Relaxed structures: Ge3Si3N8

One point defect at a time was put into Ge3Si3N8: N vacancy (next to 2 Ge and 1 Si); Ge-on-Si antisite; Si-on-Ge antisite. The perfect cell has 28 atoms. Its lattice was held, and the atoms relaxed.

A neutral N vacancy (next to 2 Ge and 1 Si) in Ge3Si3N8 (P-6), 28-atom cell, spin-polarized, relaxed in PBE (GPAW):
27
Lattice="-6.051 0 0 0 6.8556 -3.9581 0 -6.8556 -3.9581" pbc="T T T"
N -3.026 -1.993 -6.693
N 0 -2.038 -6.651
Ge -4.525 -1.61 -5.695
Ge -1.526 -1.61 -5.695
N -4.54 0.258 -5.318
N -1.511 0.258 -5.318
Si -3.026 1.234 -5.349
N -4.559 4.544 -5.068
N -1.492 4.544 -5.068
Si 0 0.781 -4.636
Si -3.026 4.05 -4.276
Si 0 4.061 -4.264
N -4.507 -2.312 -3.999
N -1.544 -2.312 -3.999
N -3.026 2.322 -3.96
N 0 2.345 -3.939
Ge -4.69 -4.192 -3.585
Ge -1.361 -4.192 -3.585
N -3.026 -4.7 -2.838
N 0 0.011 -2.84
Ge -4.513 -1.152 -2.597
Ge -1.538 -1.152 -2.597
N -3.026 -0.076 -2.439
Si -3.026 1.676 -2.303
Si 0 1.786 -2.268
N -4.539 2.09 -1.5
N -1.512 2.09 -1.5

A neutral Ge-on-Si antisite in Ge3Si3N8 (P-6), 28-atom cell, relaxed in PBE (GPAW):
28
Lattice="-6.051 0 0 0 6.8556 -3.9581 0 -6.8556 -3.9581" pbc="T T T"
N -3.026 -2.087 -6.619
N 0 -1.988 -6.621
Ge -4.524 -1.602 -5.67
Ge -1.527 -1.602 -5.67
N -4.467 0.221 -5.319
N -1.584 0.221 -5.319
Si -3.026 1.191 -5.338
Ge 0 1.18 -5.312
N -4.54 4.49 -5.017
N -1.511 4.49 -5.017
Si -3.026 4.011 -4.23
Si 0 4.057 -4.204
N -4.534 -2.286 -3.957
N -1.518 -2.286 -3.957
N -3.026 2.28 -3.972
N 0 2.349 -3.886
Ge -4.526 -4.116 -3.728
Ge -1.525 -4.116 -3.728
N 0 -4.694 -2.909
N -3.026 -4.698 -2.834
Ge -4.536 -1.153 -2.494
Ge -1.515 -1.153 -2.494
N -3.026 -0.103 -2.401
N 0 -0.097 -2.439
Si -3.026 1.641 -2.338
Si 0 1.647 -2.298
N -4.528 2.101 -1.527
N -1.523 2.101 -1.527

A neutral Si-on-Ge antisite in Ge3Si3N8 (P-6), 28-atom cell, relaxed in PBE (GPAW):
28
Lattice="-6.051 0 0 0 6.8556 -3.9581 0 -6.8556 -3.9581" pbc="T T T"
N -6.05 -2.048 -6.596
N -3.027 -2.048 -6.596
Ge -4.538 -1.546 -5.667
Ge -1.513 -1.595 -5.642
N -4.538 0.317 -5.397
Si -3.009 1.222 -5.365
Si -0.016 1.222 -5.365
N -1.513 0.265 -5.337
N -4.538 4.476 -5.001
N -1.513 4.491 -4.986
Si -3.023 4.019 -4.197
Si -0.003 4.019 -4.197
N -4.538 -2.263 -3.957
N -3.015 2.281 -3.955
N -0.011 2.281 -3.955
N -1.513 -2.379 -3.949
Ge -4.538 -4.107 -3.723
Si -1.513 -4.124 -3.745
N -2.953 -4.661 -2.882
N -0.072 -4.661 -2.882
Ge -4.538 -1.157 -2.472
Ge -1.513 -1.201 -2.497
N -3.013 -0.119 -2.427
N -0.013 -0.119 -2.427
Si -3.015 1.631 -2.316
Si -0.01 1.631 -2.316
N -4.538 2.075 -1.521
N -1.513 2.098 -1.456
